Crystal record: Li2GaO2F (P-3m1)

Li2GaO2F was built from Li2AlO2F (P-3m1) by replacing Al by Ga.

Method
The geometry is from r2SCAN (VASP, 520 eV cutoff) under symmetry constraints. Single-point runs followed with the hybrid HSE06 (VASP).

Computing times, on virtual CPUs of a shared AMD EPYC server
Method | k-points | One run
r2SCAN (VASP) | 11×11×4 | 2.8 min on 1 CPU
TASK (VASP) | 11×11×4 | 3.1 min on 1 CPU
LAK (VASP) | 11×11×4 | 3 min on 2 CPUs
HSE06 (VASP) | 6×6×2 | 2 min on 6 CPUs
DSH (VASP) | 6×6×2 | 2.4 min on 6 CPUs
RPA@r2SCAN (VASP) | n/a | 14 min on 8 CPUs
HSE06+BSE (VASP) | 12×12×4 | 22 min on 16 CPUs
One run is the wall time to compute the 6-atom cell from scratch, at fixed geometry with those k-points, plus any analysis of its bands, orbitals and charges, which differs between methods. One run of DSH (VASP) leaves out the run for its permittivity. The time of a method with +BSE in its name includes its semilocal bands and screening, but not the run whose gap it borrows. The RPA's time for a cell covers about twenty starts of its program, on the primitive cell and several k-meshes, which count as one run.

For the thermal conductivity, force constants were fitted to randomly displaced supercells, with k-meshes of their own, for the phonons' Boltzmann equation with three-phonon, four-phonon and isotope scattering. The crystal is perfect, ordered and at its 0 K volume, and conduction and scattering by electrons are left out. With r2SCAN or PBEsol, half of about 90 measured crystals came within a fifth and nine in ten within a factor of 2, not counting the softest and most anharmonic, for which no value is given. Heat that tunnels between modes is added, by Wigner's formula. Where no program gave Born charges under r2SCAN, PBEsol's were used, which in eleven tests changed a value by up to 4%. Where vibrations are sensitive to thermal motion, as here, PBEsol has typically come out a sixth too low. A learned potential lacks long-range dipole forces, and is typically 10 to 25% from DFT.

Structure
data_Li2GaO2F
_symmetry_space_group_name_H-M 'P-3m1'
_symmetry_Int_Tables_number 164
_cell_length_a 2.898
_cell_length_b 2.898
_cell_length_c 7.07
_cell_angle_alpha 90
_cell_angle_beta 90
_cell_angle_gamma 120
loop_
_atom_site_label
_atom_site_fract_x
_atom_site_fract_y
_atom_site_fract_z
Li1 0.3333 0.6667 0.3407
O1 0.6667 0.3333 0.1537
F1 0 0 0.5
Ga1 0 0 0

Properties
Property | r2SCAN | HSE06
Band gap (eV) | 5.39 | 6.43
Formation energy (eV/atom) | −2.556 | n/a
Volume per atom (Å³) | 8.57 | n/a
Mean lattice thermal conductivity at 300 K (W/(m K)) | 9.6 | n/a

In r2SCAN the gap is indirect; the valence edge is mainly O p; the conduction edge is mainly Ga s and O s. The hybrid DSH in the program VASP disagrees on the band gap, giving 8.34 eV. Excitons were added by the Bethe-Salpeter equation (HSE06+BSE, in VASP), on PBEsol bands moved rigidly to the gap of HSE06. In tests, such excitons' binding energies lay up to 35% above those of published calculations. The ions are held still. In a polar crystal their screening weakens the real binding, at times severalfold if it is well under 1 eV. The equation's k-mesh and limited bands can put its refractive index 5% off, or 10% near the absorption edge. HSE06's gap is often 1 to 3 eV too narrow in a wide-gap crystal, and about 1 eV in a thin film, which puts the excitons too low by as much, and an index up to 15% too high. In HSE06+BSE, the lowest direct exciton's binding energy is 0.77 eV and the mean refractive index at 589 nm is 1.82. The binding energy counts from the smallest direct gap, and that exciton is dark or weak.

Stability
At 0 K, PBEsol in the program VASP finds no imaginary vibration at the zone centre. The RPA's numerical error is about 5 meV per atom in a crystal with a clear gap and 15 in one without, or at times three times that, so it doesn't resolve smaller differences. In RPA@r2SCAN (VASP), at the r2SCAN geometry, this crystal's formation energy from the elements is −2.537 eV/atom.